Relaxed structures from a DFT study of Cl on P's site in GaP (F-43m)

They can include metastable forms and reference structures, such as a clean host or a free molecule. Learned potentials proposed many of the starting structures, and made any amorphous part.

A periodic cell (ClGa64P63, charge -2), relaxed in r2SCAN:
128
Lattice="-10.904 0 10.904 0 10.904 10.904 -10.904 10.904 0" pbc="T T T"
Ga -5.479 5.487 0.008
Ga -0.238 0.396 0.416
Ga -10.699 12.854 2.525
Ga -8.187 5.468 2.722
Ga -8.586 11.295 2.953
P -4.062 4.087 4.06
P -6.804 6.827 4.069
P -12.299 12.162 4.12
P -9.593 9.488 4.154
Ga -5.426 5.467 5.406
Ga -8.177 8.167 5.446
Ga -13.57 13.626 5.391
Ga -8.173 2.726 5.452
Ga -10.968 10.826 5.513
P -14.905 12.235 6.726
P -6.778 4.102 6.777
P -9.539 6.81 6.809
P -4.076 6.816 6.802
P -6.815 9.536 6.81
P -9.554 12.248 6.8
P -12.239 14.99 6.787
P -12.303 9.475 6.886
Ga -5.295 2.743 8.021
Ga -8.16 5.47 8.135
Ga -10.91 8.125 8.216
Ga -5.442 8.183 8.167
Ga -19.124 10.891 8.232
Ga -13.651 10.88 8.204
Ga -8.187 10.901 8.168
Ga -10.899 13.621 8.167
Ga -5.458 13.629 8.184
Ga -13.585 16.371 8.15
Ga -8.187 16.391 8.204
P -17.507 12.286 9.329
P -9.536 4.128 9.494
P -6.804 6.814 9.53
P -9.542 9.524 9.542
P -4.084 9.536 9.54
P -12.269 12.26 9.539
P -6.819 12.253 9.545
P -14.954 15.006 9.504
P -9.549 14.993 9.546
P -12.248 17.729 9.529
P -12.264 6.763 9.579
P -15.019 9.532 9.575
Ga -7.798 2.991 10.525
Ga -13.624 2.777 10.926
Ga -13.642 8.155 10.91
Ga -8.182 8.159 10.908
Ga -19.118 8.307 10.937
Ga -16.41 10.893 10.946
Ga -10.907 10.895 10.903
Ga -5.443 10.901 10.912
Ga -13.63 13.63 10.898
Ga -8.178 13.632 10.903
Ga -16.315 16.373 10.886
Ga -10.901 16.371 10.912
Ga -13.626 19.07 10.901
Ga -10.929 5.381 10.973
Cl -19.54 11.985 11.341
P -12.15 3.929 12.347
P -14.988 6.801 12.288
P -9.544 6.793 12.27
P -12.268 9.531 12.265
P -6.816 9.523 12.267
P -4.076 12.248 12.28
P -14.99 12.263 12.262
P -9.541 12.261 12.268
P -17.67 15.029 12.263
P -12.27 14.994 12.268
P -6.82 14.993 12.275
P -14.988 17.714 12.264
P -9.546 17.742 12.271
P -12.335 20.391 12.319
P -17.831 9.662 12.39
Ga -13.551 5.393 13.574
Ga -16.398 8.227 13.575
Ga -10.905 8.164 13.632
Ga -13.635 10.897 13.632
Ga -8.177 10.894 13.632
Ga -16.356 13.608 13.636
Ga -10.906 13.63 13.631
Ga -5.442 13.621 13.625
Ga -13.64 16.347 13.64
Ga -16.394 19.03 13.636
Ga -19.149 16.285 13.654
Ga -10.93 19.065 13.656
Ga -13.694 21.731 13.694
P -20.521 14.833 14.875
P -12.261 6.794 14.986
P -14.999 9.531 14.986
P -9.539 9.531 14.995
P -17.704 12.302 15.047
P -12.267 12.263 14.994
P -6.814 12.26 14.995
P -15.003 14.986 15
P -9.541 14.994 14.995
P -17.756 17.666 14.99
P -12.287 17.698 15.014
P -15.064 20.379 15.03
Ga -13.616 8.178 16.341
Ga -16.353 10.909 16.348
Ga -21.754 16.295 16.274
Ga -10.906 10.897 16.362
Ga -13.637 13.621 16.364
Ga -19.102 13.681 16.35
Ga -16.378 16.337 16.374
Ga -10.914 16.346 16.365
Ga -19.088 19.058 16.367
Ga -13.658 19.051 16.385
Ga -16.384 21.784 16.376
P -12.26 9.53 17.725
P -14.998 12.258 17.726
P -9.535 12.263 17.717
P -12.273 14.986 17.731
P -20.467 17.702 17.711
P -15.019 17.696 17.747
P -17.753 20.435 17.745
P -17.743 15.002 17.757
Ga -13.621 10.908 19.079
Ga -10.907 13.609 19.085
Ga -13.647 16.336 19.106
Ga -21.754 19.126 19.122
Ga -16.381 19.075 19.107
P -12.321 12.301 20.432
P -15.03 15.001 20.471
P -17.768 17.769 20.493
P -20.571 20.563 20.553

A periodic cell (ClGa64P63, charge -1, atomic moments summing to 0.5 μB), relaxed in r2SCAN:
128
Lattice="-10.904 0 10.904 0 10.904 10.904 -10.904 10.904 0" pbc="T T T"
Ga -10.511 10.806 0.392
Ga -8.589 10.839 2.316
Ga -5.451 2.736 2.723
Ga -8.185 5.464 2.719
Ga -0.251 3.07 2.965
P -4.098 4.115 4.088
P -6.824 6.834 4.08
P -9.576 9.518 4.064
P -12.272 12.268 4.088
Ga -5.458 5.481 5.446
Ga -8.189 8.226 5.414
Ga -10.884 10.89 5.439
Ga -5.454 0.006 5.45
Ga -8.181 2.736 5.453
Ga -2.735 2.745 5.452
P -6.816 4.115 6.805
P -4.093 6.848 6.811
P -9.557 6.87 6.771
P -12.281 9.556 6.802
P -6.818 9.584 6.776
P -14.998 12.283 6.81
P -9.547 12.274 6.802
P -12.272 15.013 6.814
Ga -8.169 5.554 8.099
Ga -10.913 2.682 8.233
Ga -5.452 2.745 8.168
Ga -2.732 5.475 8.172
Ga -10.913 8.198 8.167
Ga -5.437 8.252 8.154
Ga -13.635 10.914 8.173
Ga -8.176 10.917 8.163
Ga -10.906 13.637 8.169
P -9.539 4.214 9.427
P -12.277 6.837 9.531
P -6.797 6.868 9.514
P -15.006 9.556 9.527
P -9.546 9.559 9.531
P -4.059 9.581 9.539
P -17.72 12.268 9.536
P -12.273 12.278 9.535
P -6.813 12.277 9.534
P -14.995 15.013 9.536
P -9.544 14.995 9.534
P -12.267 17.728 9.541
Ga -7.939 3.071 10.654
Ga -13.575 2.682 10.896
Ga -10.905 5.484 10.902
Ga -5.406 5.533 10.886
Ga -13.641 8.198 10.895
Ga -8.175 8.202 10.89
Ga -2.706 8.209 10.907
Ga -16.368 10.891 10.924
Ga -10.908 10.915 10.9
Ga -5.446 10.916 10.899
Ga -13.639 13.638 10.902
Ga -8.176 13.634 10.898
Ga -10.903 16.364 10.904
Cl -9.666 2.5 12.141
P -17.743 9.519 12.233
P -12.38 4.215 12.268
P -9.548 6.848 12.26
P -15.037 6.87 12.251
P -12.277 9.559 12.262
P -6.812 9.553 12.265
P -15.006 12.275 12.261
P -9.542 12.274 12.266
P -4.084 12.275 12.269
P -12.274 14.995 12.264
P -6.815 14.998 12.265
P -17.636 15.092 12.272
P -9.545 17.728 12.263
P -14.971 17.756 12.27
P -12.264 20.413 12.296
Ga -8.191 5.488 13.617
Ga -13.709 5.555 13.639
Ga -16.394 8.226 13.619
Ga -10.918 8.201 13.633
Ga -5.45 8.19 13.632
Ga -13.644 10.917 13.632
Ga -8.178 10.911 13.63
Ga -2.724 10.89 13.607
Ga -16.416 13.579 13.643
Ga -10.91 13.634 13.631
Ga -13.665 16.331 13.629
Ga -10.954 19.034 13.672
P -17.905 12.181 14.807
P -12.294 6.869 15.011
P -15.032 9.584 14.99
P -9.543 9.553 14.996
P -12.274 12.277 14.995
P -6.815 12.277 14.993
P -15.026 14.961 14.983
P -9.543 14.998 14.993
P -17.717 17.732 14.995
P -12.302 17.66 15.015
P -14.989 20.454 14.999
P -20.441 15.092 15.077
Ga -16.439 11.007 16.273
Ga -19.069 13.579 16.296
Ga -16.362 16.344 16.349
Ga -10.922 5.533 16.403
Ga -8.176 8.19 16.358
Ga -13.653 8.252 16.37
Ga -10.909 10.916 16.362
Ga -13.648 13.63 16.371
Ga -10.913 16.337 16.379
Ga -13.634 19.072 16.354
P -12.269 9.581 17.749
P -14.99 12.254 17.722
P -9.539 12.274 17.724
P -17.729 14.961 17.685
P -12.261 14.965 17.748
P -14.997 17.709 17.715
P -20.441 17.756 17.74
P -17.712 20.454 17.723
Ga -19.082 16.331 19.047
Ga -10.9 8.209 19.102
Ga -8.2 10.89 19.084
Ga -16.341 13.63 19.064
Ga -13.629 16.349 19.083
Ga -16.357 19.072 19.078
Ga -13.545 11 19.167
P -17.696 17.66 20.411
P -20.415 20.411 20.448
P -14.964 14.964 20.451
P -12.085 12.182 20.628
Ga -16.332 16.336 21.799
Ga -19.039 19.034 21.759

A periodic cell (ClGa64P63, charge +1, atomic moments summing to 0.4 μB), relaxed in r2SCAN:
128
Lattice="-10.904 0 10.904 0 10.904 10.904 -10.904 10.904 0" pbc="T T T"
Ga -5.452 5.453 0.002
Ga -5.458 2.734 2.732
Ga -8.172 5.447 2.732
Ga -2.738 5.466 2.732
Ga -5.44 8.166 2.734
Ga -0.173 2.891 2.898
Ga -8.02 10.731 2.881
P -4.085 4.09 4.088
P -6.814 6.816 4.09
P -9.564 9.523 4.105
P -12.286 12.249 4.108
Ga -8.171 2.734 5.445
Ga -5.452 0.005 5.451
Ga -2.736 2.731 5.463
Ga -10.902 5.454 5.452
Ga -5.45 5.451 5.454
Ga -0.006 5.465 5.463
Ga -13.631 8.182 5.451
Ga -8.17 8.167 5.463
Ga -2.726 8.176 5.453
Ga -10.902 10.911 5.475
Ga -5.441 10.896 5.462
Ga -8.186 13.629 5.475
P -6.816 4.09 6.819
P -9.546 6.821 6.814
P -4.089 6.815 6.815
P -12.27 9.542 6.817
P -6.815 9.542 6.815
P -14.993 12.268 6.814
P -9.543 12.269 6.828
P -12.266 14.994 6.811
Ga -5.441 2.731 8.166
Ga -13.63 5.455 8.177
Ga -8.171 5.466 8.166
Ga -2.727 5.451 8.176
Ga -16.356 8.182 8.177
Ga -10.903 8.182 8.179
Ga -5.451 8.176 8.177
Ga -0.008 8.166 8.165
Ga -13.631 10.909 8.177
Ga -8.175 10.902 8.184
Ga -2.737 10.896 8.167
Ga -10.911 13.638 8.184
Ga -5.454 13.632 8.179
Ga -8.181 16.358 8.177
P -9.559 4.106 9.524
P -12.268 6.817 9.54
P -6.816 6.815 9.542
P -14.991 9.542 9.539
P -9.543 9.543 9.541
P -4.089 9.542 9.541
P -17.699 12.249 9.52
P -12.268 12.266 9.54
P -6.814 12.27 9.54
P -14.997 14.994 9.541
P -9.539 14.995 9.54
P -12.268 17.721 9.54
Ga -8.005 2.888 10.733
Ga -0.159 10.727 10.744
Ga -10.9 5.474 10.908
Ga -5.441 5.465 10.898
Ga -13.628 8.182 10.905
Ga -8.174 8.186 10.9
Ga -2.738 8.167 10.896
Ga -16.332 10.911 10.905
Ga -10.903 10.908 10.905
Ga -5.459 10.902 10.9
Ga -13.624 13.638 10.896
Ga -8.178 13.632 10.904
Ga -2.748 13.628 10.911
Ga -10.91 16.351 10.897
Ga -8.182 19.055 10.906
P -12.285 4.107 12.248
P -17.702 9.522 12.243
P -14.994 6.82 12.263
P -9.541 6.828 12.267
P -12.267 9.543 12.265
P -6.815 9.543 12.268
Cl -20.43 12.158 12.265
P -14.98 12.269 12.265
P -9.541 12.271 12.267
P -4.102 12.268 12.268
P -17.702 15.01 12.285
P -12.268 14.995 12.269
P -6.814 14.995 12.265
P -14.993 17.724 12.27
P -9.541 17.705 12.266
P -12.283 20.426 12.29
Ga -8.183 5.473 13.626
Ga -10.909 8.186 13.634
Ga -5.454 8.182 13.629
Ga -13.625 10.902 13.634
Ga -8.179 10.907 13.628
Ga -2.749 10.911 13.628
Ga -16.334 13.628 13.623
Ga -10.904 13.632 13.629
Ga -13.631 16.358 13.627
Ga -10.901 19.056 13.626
P -12.266 6.815 14.992
P -14.993 9.541 14.993
P -9.539 9.543 14.992
P -17.71 12.287 15.002
P -12.268 12.27 14.993
P -6.815 12.267 14.993
P -20.428 15.01 15.011
P -14.993 14.996 14.993
P -9.543 14.995 14.994
P -17.719 17.721 14.993
P -12.27 17.717 14.995
P -14.995 20.446 14.994
Ga -10.908 10.902 16.349
Ga -8.179 8.182 16.354
Ga -13.629 13.631 16.354
Ga -16.356 16.36 16.355
P -12.267 9.542 17.719
P -14.994 12.274 17.718
P -9.539 12.268 17.705
P -17.718 14.996 17.718
P -12.268 14.995 17.719
P -20.441 17.724 17.718
P -14.993 17.722 17.718
P -17.717 20.446 17.716
Ga -8.18 10.91 19.057
Ga -10.896 13.628 19.059
P -12.276 12.287 20.435
P -14.993 14.996 20.444
P -17.716 17.717 20.441
P -20.423 20.425 20.426

A periodic cell (ClGa27P26), relaxed in r2SCAN:
54
Lattice="-8.178 0 8.178 0 8.178 8.178 -8.178 8.178 0" pbc="T T T"
Ga -5.443 2.721 2.729
Ga -0.133 2.878 2.858
Ga -5.303 7.955 2.903
P -4.064 4.076 4.073
P -6.81 6.732 4.144
P -9.53 9.53 4.08
Ga -10.893 5.462 5.439
Ga -8.161 8.175 5.443
Ga -5.452 10.898 5.448
Ga -5.408 0.05 5.458
Ga -8.14 2.756 5.455
Ga -5.429 5.395 5.476
Ga -10.893 10.884 5.45
P -6.782 4.081 6.827
P -9.54 6.83 6.801
P -4.074 6.799 6.805
P -6.802 9.535 6.809
P -12.285 9.613 6.837
P -9.518 12.258 6.795
Ga -0.186 7.947 8.017
Ga -8.148 5.467 8.135
Ga -10.909 8.223 8.134
Ga -5.434 8.171 8.164
Ga -8.173 10.903 8.168
Ga -2.728 10.896 8.177
Ga -10.912 13.585 8.16
Ga -5.449 13.617 8.174
Ga -13.724 10.832 8.285
P -9.531 4.104 9.501
P -12.239 6.805 9.507
P -6.803 6.821 9.528
P -9.538 9.545 9.53
P -4.082 9.536 9.536
P -12.272 12.263 9.497
P -6.801 12.254 9.534
P -9.575 14.916 9.547
Cl -15.321 9.031 9.878
Ga -10.89 5.45 10.894
Ga -5.408 5.466 10.865
Ga -8.169 8.187 10.888
Ga -2.715 8.175 10.889
Ga -10.909 10.935 10.863
Ga -8.167 13.598 10.906
P -9.526 6.815 12.255
P -12.255 9.549 12.254
P -6.811 9.539 12.265
P -14.953 12.283 12.251
P -9.543 12.251 12.269
P -12.256 15.007 12.267
Ga -10.898 8.168 13.622
Ga -16.34 13.624 13.615
P -9.53 9.552 14.979
P -12.257 12.263 14.981
P -14.957 14.986 14.965

A periodic cell (ClGa27P26, charge -2), relaxed in r2SCAN:
54
Lattice="-8.178 0 8.178 0 8.178 8.178 -8.178 8.178 0" pbc="T T T"
Ga -5.857 8.171 2.325
Ga -0.232 2.974 2.975
P -4.085 4.068 4.095
P -6.841 6.76 4.082
P -9.544 9.485 4.133
Ga -5.463 5.476 5.422
Ga -5.461 10.81 5.371
Ga -8.152 8.088 5.475
Ga -10.889 10.901 5.466
P -6.83 4.068 6.737
P -9.536 6.728 6.82
P -4.072 6.827 6.776
P -12.22 9.483 6.81
P -6.822 9.498 6.82
P -9.527 12.277 6.831
Ga -5.209 2.965 7.944
Ga -2.678 10.777 8.121
Ga -8.158 5.376 8.197
Ga -2.611 5.58 8.173
Ga -10.878 8.088 8.204
Ga -5.442 8.132 8.168
Ga -8.175 10.888 8.182
Ga -15.909 8.401 8.607
P -9.618 4.072 9.527
P -12.273 6.765 9.517
P -6.813 6.766 9.545
P -9.537 9.499 9.536
P -4.092 9.498 9.548
P -6.813 12.25 9.542
P -12.118 12.372 9.503
P -9.447 15.044 9.558
Cl -14.638 10.877 9.901
Ga -10.936 5.478 10.896
Ga -8.187 8.133 10.917
Ga -10.987 10.811 10.896
Ga -5.453 10.885 10.901
Ga -13.627 13.584 10.907
Ga -8.234 13.573 10.94
Ga -10.891 16.303 10.889
P -12.469 9.382 12.065
P -9.581 6.829 12.286
P -6.803 9.497 12.265
P -9.573 12.145 12.271
P -12.25 14.949 12.277
P -15.03 12.375 12.421
Ga -10.964 8.338 13.574
Ga -10.907 13.536 13.626
Ga -13.638 16.299 13.639
Ga -8.186 5.58 13.746
Ga -8.233 10.776 13.675
P -12.261 12.145 14.959
P -9.425 9.352 15.108
P -14.966 15.035 15.079
Ga -13.589 13.573 16.302

A periodic cell (ClGa64P63, charge -2), relaxed in r2SCAN:
128
Lattice="-10.904 0 10.904 0 10.904 10.904 -10.904 10.904 0" pbc="T T T"
Ga -8.568 10.882 2.335
Ga -5.438 2.743 2.731
Ga -8.177 5.475 2.725
Ga -0.252 3.052 2.99
P -4.081 4.12 4.096
P -6.813 6.841 4.089
P -9.561 9.522 4.081
P -12.271 12.262 4.106
Ga -8.192 8.221 5.428
Ga -10.876 10.883 5.449
Ga -5.444 0.015 5.46
Ga -8.173 2.743 5.465
Ga -2.721 2.743 5.457
Ga -10.903 5.444 5.479
Ga -5.447 5.484 5.456
P -6.808 4.119 6.821
P -9.541 6.856 6.799
P -4.082 6.857 6.82
P -12.274 9.552 6.815
P -6.811 9.589 6.776
P -14.989 12.295 6.818
P -9.542 12.28 6.809
P -12.266 15.025 6.823
Ga -8.16 5.535 8.142
Ga -10.918 2.687 8.237
Ga -5.447 2.742 8.181
Ga -13.623 5.447 8.184
Ga -2.714 5.489 8.189
Ga -16.354 8.176 8.177
Ga -10.905 8.191 8.179
Ga -5.429 8.264 8.164
Ga -13.631 10.916 8.175
Ga -8.169 10.92 8.168
Ga -10.901 13.646 8.174
P -9.531 4.187 9.456
P -12.264 6.826 9.543
P -6.786 6.877 9.526
P -14.991 9.552 9.533
P -9.538 9.56 9.54
P -4.044 9.597 9.541
P -17.701 12.261 9.535
P -12.268 12.283 9.539
P -6.804 12.285 9.535
P -14.985 15.024 9.54
P -9.539 15.007 9.541
P -12.255 17.755 9.552
Ga -7.913 3.052 10.651
Ga -13.569 2.687 10.887
Ga -16.329 5.444 10.903
Ga -10.886 5.477 10.92
Ga -5.375 5.556 10.896
Ga -13.628 8.191 10.902
Ga -8.162 8.206 10.903
Ga -2.681 8.244 10.921
Ga -16.356 10.884 10.93
Ga -10.903 10.92 10.904
Ga -5.433 10.927 10.9
Ga -13.632 13.647 10.906
Ga -8.169 13.643 10.9
Ga -10.895 16.383 10.912
Ga -21.388 10.942 11.321
P -17.725 9.524 12.246
P -17.602 15.117 12.249
P -12.35 4.187 12.274
P -9.533 6.85 12.273
P -15.008 6.856 12.265
P -12.266 9.56 12.269
P -6.804 9.569 12.273
P -14.997 12.28 12.265
P -9.537 12.284 12.269
P -4.073 12.285 12.274
P -12.265 15.008 12.268
P -6.808 15.003 12.274
P -9.536 17.745 12.271
P -14.951 17.787 12.277
P -12.229 20.451 12.281
Cl -20.32 13.488 12.391
Ga -13.664 5.535 13.646
Ga -8.18 5.471 13.627
Ga -16.378 8.221 13.614
Ga -10.902 8.206 13.643
Ga -5.444 8.2 13.639
Ga -13.639 10.919 13.638
Ga -8.17 10.924 13.637
Ga -16.413 13.595 13.638
Ga -10.906 13.643 13.637
Ga -13.652 16.352 13.636
Ga -13.611 21.794 13.604
Ga -10.947 19.064 13.671
P -17.896 12.193 14.814
P -12.28 6.877 15.02
P -15.032 9.59 14.996
P -9.532 9.568 15.002
P -12.271 12.285 15.001
P -6.805 12.287 15.002
P -15.021 14.977 14.982
P -9.534 15.003 14.998
P -17.713 17.74 14.996
P -12.285 17.678 15.019
P -14.983 20.465 15.002
P -20.462 15.118 15.109
Ga -16.445 11.025 16.267
Ga -19.073 13.595 16.298
Ga -10.912 5.557 16.432
Ga -8.167 8.199 16.363
Ga -13.642 8.265 16.377
Ga -10.906 10.926 16.372
Ga -13.647 13.644 16.374
Ga -16.36 16.354 16.351
Ga -13.631 19.08 16.357
P -14.997 12.268 17.714
P -9.532 12.283 17.733
P -17.729 14.977 17.69
P -12.253 14.975 17.748
P -14.99 17.715 17.721
P -17.708 20.465 17.727
P -12.264 9.597 17.763
P -20.433 17.786 17.76
Ga -10.886 8.243 19.126
Ga -16.337 13.645 19.063
Ga -19.076 16.352 19.059
Ga -19.107 21.793 19.101
Ga -13.548 11.036 19.162
P -17.692 17.678 20.426
P -14.963 14.976 20.458
P -20.429 20.449 20.482
P -12.091 12.191 20.62
Ga -19.039 19.064 21.765

A periodic cell (ClGa27P26, charge -2), relaxed in r2SCAN:
54
Lattice="-8.178 0 8.178 0 8.178 8.178 -8.178 8.178 0" pbc="T T T"
Ga -2.661 2.626 0.038
Ga -2.833 5.576 2.772
Ga -0.285 2.997 3.031
P -4.12 4.105 4.112
P -6.866 6.842 4.061
P -9.598 9.493 4.151
Ga -5.46 5.577 5.396
Ga -5.434 10.788 5.433
Ga -2.757 2.735 5.479
Ga -0.022 5.523 5.541
Ga -8.185 8.122 5.494
Ga -8.191 2.626 5.569
P -6.795 4.177 6.711
P -9.569 6.757 6.845
P -4.07 6.862 6.828
P -12.261 9.491 6.818
P -6.839 9.502 6.859
P -9.56 12.263 6.851
Ga -5.202 2.998 7.948
Ga -8.188 5.396 8.22
Ga -2.692 5.524 8.21
Ga -10.918 8.12 8.231
Ga -5.463 8.141 8.218
Ga -8.2 10.885 8.214
Ga -5.417 13.571 8.176
Ga -15.954 8.234 8.629
Cl -7.013 2.739 9.398
P -9.697 4.178 9.612
P -12.353 6.845 9.553
P -6.827 6.758 9.582
P -9.553 9.5 9.576
P -4.102 9.502 9.592
P -6.837 12.247 9.574
P -12.176 12.294 9.576
P -9.526 14.973 9.6
Ga -14.086 8.344 10.513
Ga -8.189 8.14 10.948
Ga -5.474 10.89 10.934
Ga -13.659 13.556 10.933
Ga -10.933 16.277 10.926
Ga -10.978 10.789 10.979
Ga -8.237 13.572 10.99
P -12.444 9.373 12.145
P -9.579 6.862 12.34
P -6.814 9.502 12.308
P -9.562 12.139 12.332
P -12.278 14.915 12.311
P -15.015 12.291 12.414
Ga -10.891 8.398 13.695
Ga -10.918 13.526 13.67
Ga -13.662 16.276 13.658
P -12.256 12.138 15.024
P -14.985 14.968 15.063
P -9.346 9.383 15.24

A periodic cell (ClGa64P63, charge -2), relaxed in r2SCAN:
128
Lattice="-10.904 0 10.904 0 10.904 10.904 -10.904 10.904 0" pbc="T T T"
Ga -10.514 10.904 0.391
Ga -5.449 2.748 2.725
Ga -8.191 5.492 2.715
Ga -0.267 3.053 2.978
P -4.104 4.134 4.088
P -6.829 6.86 4.076
P -9.559 9.55 4.057
P -12.293 12.272 4.098
Ga -2.741 2.756 5.445
Ga -5.469 5.502 5.438
Ga -8.2 8.249 5.408
Ga -10.886 10.896 5.431
Ga -5.452 0.011 5.454
Ga -8.18 2.747 5.457
Ga -10.91 5.456 5.471
P -6.818 4.134 6.801
P -9.552 6.884 6.776
P -4.101 6.865 6.806
P -12.284 9.568 6.801
P -6.816 9.597 6.766
P -15.005 12.305 6.804
P -9.554 12.288 6.798
P -12.284 15.032 6.807
Ga -8.171 5.558 8.104
Ga -10.917 2.694 8.235
Ga -5.461 2.755 8.164
Ga -13.627 5.454 8.182
Ga -2.737 5.496 8.17
Ga -10.919 8.204 8.166
Ga -5.44 8.271 8.154
Ga -13.647 10.926 8.162
Ga -8.175 10.928 8.152
Ga -10.915 13.657 8.159
P -9.527 4.213 9.425
P -12.271 6.839 9.54
P -6.8 6.884 9.507
P -15.008 9.567 9.525
P -9.549 9.572 9.528
P -4.053 9.592 9.535
P -17.711 12.271 9.517
P -12.284 12.295 9.526
P -6.813 12.287 9.533
P -15.004 15.032 9.526
P -9.551 15.013 9.531
P -12.272 17.751 9.539
Ga -7.928 3.053 10.638
Ga -13.574 2.694 10.892
Ga -16.338 5.456 10.899
Ga -10.902 5.468 10.907
Ga -5.415 5.543 10.881
Ga -13.644 8.204 10.891
Ga -8.178 8.209 10.886
Ga -2.698 8.232 10.914
Ga -16.378 10.895 10.923
Ga -10.916 10.932 10.894
Ga -5.44 10.922 10.893
Ga -13.651 13.657 10.895
Ga -8.176 13.653 10.894
Ga -10.908 16.388 10.902
Cl -9.639 2.587 12.171
P -12.384 4.213 12.281
P -15.033 6.884 12.257
P -9.552 6.855 12.258
P -17.752 9.551 12.251
P -12.282 9.573 12.261
P -6.816 9.566 12.263
P -15.012 12.288 12.256
P -9.545 12.292 12.264
P -4.086 12.287 12.267
P -12.277 15.012 12.258
P -6.818 15.014 12.271
P -17.635 15.099 12.252
P -14.977 17.774 12.257
P -9.55 17.757 12.26
P -12.258 20.442 12.275
Ga -19.5 10.941 13.214
Ga -8.197 5.478 13.614
Ga -13.705 5.558 13.637
Ga -16.402 8.249 13.609
Ga -10.924 8.21 13.632
Ga -5.454 8.195 13.629
Ga -13.658 10.929 13.636
Ga -8.179 10.924 13.63
Ga -2.722 10.893 13.6
Ga -16.418 13.599 13.642
Ga -10.915 13.653 13.633
Ga -13.662 16.36 13.623
Ga -10.948 19.08 13.666
P -17.899 12.201 14.814
P -12.303 6.884 15.01
P -15.044 9.598 14.995
P -9.546 9.566 14.994
P -12.276 12.288 14.997
P -6.813 12.287 14.996
P -15.018 14.98 14.977
P -9.538 15.014 14.992
P -17.724 17.736 14.989
P -12.289 17.686 15.003
P -14.992 20.463 14.994
P -20.462 15.098 15.08
Ga -16.443 11.039 16.271
Ga -19.072 13.598 16.296
Ga -16.365 16.352 16.347
Ga -13.633 19.082 16.35
Ga -10.93 5.544 16.395
Ga -8.18 8.195 16.356
Ga -13.656 8.27 16.37
Ga -10.916 10.922 16.37
Ga -13.651 13.645 16.377
P -14.988 12.259 17.726
P -9.543 12.286 17.724
P -17.736 14.981 17.695
P -12.256 14.983 17.744
P -14.998 17.719 17.715
P -20.457 17.774 17.736
P -17.719 20.463 17.721
P -12.275 9.591 17.756
Ga -10.897 8.232 19.111
Ga -8.21 10.891 19.089
Ga -16.337 13.644 19.062
Ga -19.089 16.361 19.051
Ga -16.363 19.082 19.08
Ga -13.543 11.02 19.17
P -17.71 17.686 20.425
P -14.97 14.982 20.457
P -20.438 20.44 20.456
P -12.094 12.193 20.619
Ga -19.047 19.08 21.766

A periodic cell (ClGa27P26, charge -2), relaxed in r2SCAN:
54
Lattice="-8.178 0 8.178 0 8.178 8.178 -8.178 8.178 0" pbc="T T T"
Ga -7.944 8.446 0.726
Ga -5.835 8.056 2.332
Ga -0.265 2.388 2.352
P -4.101 4.114 4.078
P -6.885 6.787 4.107
P -9.627 9.499 4.123
Ga -2.71 2.77 5.441
Ga -5.469 5.512 5.424
Ga -8.231 8.14 5.46
P -6.83 4.115 6.763
P -9.583 6.774 6.808
P -4.082 6.874 6.781
P -6.858 9.542 6.78
P -12.239 9.552 6.798
P -9.522 12.331 6.801
Ga -5.104 3.103 7.928
Ga -2.589 5.642 8.143
Ga -8.193 5.44 8.181
Ga -10.909 8.155 8.196
Ga -5.48 8.197 8.157
Ga -8.198 10.922 8.164
P -9.629 4.103 9.475
P -12.264 6.763 9.493
P -6.833 6.817 9.533
P -9.554 9.547 9.537
P -4.118 9.545 9.543
P -6.849 12.289 9.545
P -12.067 12.493 9.518
P -9.534 15.046 9.646
Cl -14.245 10.694 9.88
Ga -5.518 5.409 10.92
Ga -10.9 5.484 10.889
Ga -8.201 8.175 10.913
Ga -10.983 10.87 10.902
Ga -5.486 10.918 10.902
Ga -2.826 8.135 10.959
Ga -8.26 13.587 10.966
P -12.427 9.425 12.11
P -15.176 12.228 12.194
P -9.569 6.842 12.289
P -6.842 9.547 12.287
P -9.592 12.193 12.306
P -12.365 14.968 12.318
Ga -13.72 10.881 13.475
Ga -10.945 8.306 13.577
Ga -10.973 13.576 13.636
Ga -5.531 8.165 13.695
Ga -8.255 10.826 13.704
Ga -16.297 13.709 13.656
P -12.374 12.196 14.931
P -9.508 9.436 15.11
P -15.074 15.125 15.142
Ga -10.943 10.887 16.268
Ga -13.661 13.638 16.286

A periodic cell (ClGa27P26, charge -1, atomic moments summing to 0.5 μB), relaxed in r2SCAN:
54
Lattice="-8.178 0 8.178 0 8.178 8.178 -8.178 8.178 0" pbc="T T T"
Ga -0.145 0.159 0.173
Ga -7.956 10.295 2.547
Ga -5.455 2.733 2.727
Ga -5.666 8.377 2.861
P -4.071 4.108 4.061
P -6.888 6.804 4.133
P -9.544 9.478 4.085
Ga -2.611 2.763 5.333
Ga -5.444 5.487 5.41
Ga -8.255 8.143 5.519
P -12.1 9.558 6.648
P -6.822 4.129 6.779
P -4.087 6.829 6.809
P -6.831 9.53 6.817
P -9.516 12.284 6.798
P -9.571 6.76 6.893
Ga -5.107 2.994 7.831
Ga -10.906 2.781 8.218
Ga -13.66 5.539 8.214
Ga -2.693 5.483 8.166
Ga -10.949 8.167 8.218
Ga -5.466 8.18 8.189
Ga -8.181 10.908 8.179
Ga -8.21 5.384 8.255
Cl -14.144 9.206 8.651
P -9.545 9.537 9.545
P -9.444 3.945 9.64
P -6.825 6.796 9.55
P -12.327 6.87 9.649
P -4.095 9.531 9.555
P -12.234 12.302 9.55
P -6.83 12.28 9.553
P -9.592 14.977 9.61
Ga -10.87 5.436 10.842
Ga -8.189 8.168 10.914
Ga -10.906 10.89 10.915
Ga -13.706 13.568 10.936
Ga -8.206 13.609 10.931
Ga -10.977 16.323 10.974
P -15.08 12.14 12.185
P -9.54 6.792 12.265
P -6.818 9.538 12.271
P -12.273 9.578 12.311
P -9.573 12.266 12.301
P -12.343 14.94 12.3
Ga -10.891 8.183 13.612
Ga -8.186 10.892 13.632
Ga -13.664 10.96 13.637
Ga -16.303 13.613 13.598
Ga -10.955 13.621 13.682
Ga -13.671 16.347 13.672
P -9.588 9.579 14.996
P -15.093 15.036 15.047
P -12.323 12.284 15.055
